Relaxed structures: Y2Sc5N7

In Y2Sc5N7, every Sc atom was replaced by Al, Ga or In. Each began in the structure of Y2Sc5N7, and the atoms and the lattice relaxed within its symmetry.

Y2Al5N7 (R-3m), held on the lattice of Y2Sc5N7, relaxed in PBEsol (VASP):
{"group": "R-3m", "cell": {"a": 3.243, "c": 55.589}, "sites": [["Al", "3a", 0, 0, 0], ["Al", "6c", 0, 0, 0.1441], ["Al", "6c", 0, 0, 0.2882], ["N", "3b", 0, 0, 0.5], ["N", "6c", 0, 0, 0.0669], ["N", "6c", 0, 0, 0.211], ["N", "6c", 0, 0, 0.3558], ["Y", "6c", 0, 0, 0.4279]]}
